Relaxed structures: Mg6Y2Zr

Films of Mg6Y2Zr were cut with (10-10) or (11-20) faces. Each has the bulk's composition, and bare surfaces. Indices refer to the conventional cell of the ordered crystal (P6/mmm). On the hexagonal axes of the simpler crystal in which Y and Zr aren't told apart, (10-10) is of the type {11-20} and (11-20) is of the type {10-10}. The in-plane lattice was held at the bulk's, and all atoms relaxed.

Mg6Y2Zr (P6/mmm), relaxed in WC (SIESTA):
{"group": "P6/mmm", "cell": {"a": 8.877, "c": 3.191}, "sites": [["Mg", "6k", 0, 0.3267, 0.5], ["Y", "2c", "1/3", "2/3", 0], ["Zr", "1a", 0, 0, 0]]}

The (10-10) surface of Mg6Y2Zr (P6/mmm), 7.7 Å film, relaxed in r2SCAN (our DFT code):
9
Lattice="8.8913 0 0 0 3.2571 0 0 0 18.112" pbc="T T F"
Y 0 0 6.548
Mg 2.98 1.629 6.548
Mg 5.912 1.629 6.548
Zr 4.446 0 9.056
Mg 1.545 1.629 9.056
Mg 7.346 1.629 9.056
Y 0 0 11.564
Mg 2.98 1.629 11.564
Mg 5.912 1.629 11.564

The (10-10) surface of Mg6Y2Zr (P6/mmm), 7.7 Å film, relaxed in PBEsol (our DFT code):
9
Lattice="8.8499 0 0 0 3.1797 0 0 0 18.112" pbc="T T F"
Mg 2.958 1.59 6.534
Mg 5.892 1.59 6.534
Y 0 0 6.58
Zr 4.425 0 9.056
Mg 1.543 1.59 9.056
Mg 7.307 1.59 9.056
Y 0 0 11.532
Mg 2.958 1.59 11.578
Mg 5.892 1.59 11.578

The (10-10) surface of Mg6Y2Zr (P6/mmm), 7.7 Å film, relaxed in WC (SIESTA):
9
Lattice="8.8771 0 0 0 3.1912 0 0 0 18.112" pbc="T T F"
Mg 2.958 1.596 6.518
Mg 5.919 1.596 6.518
Y 0 0 6.585
Zr 4.439 0 9.056
Mg 1.545 1.596 9.056
Mg 7.332 1.596 9.056
Y 0 0 11.527
Mg 2.958 1.596 11.594
Mg 5.919 1.596 11.594

The (11-20) surface of Mg6Y2Zr (P6/mmm), 8.9 Å film, relaxed in r2SCAN (our DFT code):
18
Lattice="3.2571 0 0 0 15.4001 0 0 0 20.5061" pbc="T T F"
Mg 1.629 0 6.339
Mg 1.629 5.667 6.666
Mg 1.629 9.733 6.666
Y 0 2.717 7.875
Y 0 12.683 7.875
Zr 0 7.7 8.438
Mg 1.629 0 9.302
Mg 1.629 5.203 9.64
Mg 1.629 10.197 9.64
Mg 1.629 2.497 10.866
Mg 1.629 12.903 10.866
Mg 1.629 7.7 11.204
Zr 0 0 12.068
Y 0 4.983 12.631
Y 0 10.417 12.631
Mg 1.629 2.033 13.84
Mg 1.629 13.367 13.84
Mg 1.629 7.7 14.167

The (11-20) surface of Mg6Y2Zr (P6/mmm), 8.9 Å film, relaxed in PBEsol (our DFT code):
18
Lattice="3.1797 0 0 0 15.3285 0 0 0 20.5061" pbc="T T F"
Mg 1.59 0 6.35
Mg 1.59 5.633 6.67
Mg 1.59 9.695 6.67
Y 0 2.7 7.904
Y 0 12.628 7.904
Zr 0 7.664 8.46
Mg 1.59 0 9.298
Mg 1.59 5.176 9.635
Mg 1.59 10.152 9.635
Mg 1.59 2.488 10.871
Mg 1.59 12.841 10.871
Mg 1.59 7.664 11.208
Zr 0 0 12.046
Y 0 4.964 12.602
Y 0 10.364 12.602
Mg 1.59 2.031 13.836
Mg 1.59 13.297 13.836
Mg 1.59 7.664 14.156

The (11-20) surface of Mg6Y2Zr (P6/mmm), 8.9 Å film, relaxed in WC (SIESTA):
18
Lattice="3.1912 0 0 0 15.3756 0 0 0 20.5061" pbc="T T F"
Mg 1.596 0 6.324
Mg 1.596 5.647 6.666
Mg 1.596 9.729 6.666
Y 0 2.713 7.875
Y 0 12.663 7.875
Zr 0 7.688 8.463
Mg 1.596 0 9.285
Mg 1.596 5.19 9.64
Mg 1.596 10.186 9.64
Mg 1.596 2.498 10.866
Mg 1.596 12.878 10.866
Mg 1.596 7.688 11.221
Zr 0 0 12.043
Y 0 4.975 12.631
Y 0 10.401 12.631
Mg 1.596 2.041 13.841
Mg 1.596 13.335 13.841
Mg 1.596 7.688 14.182
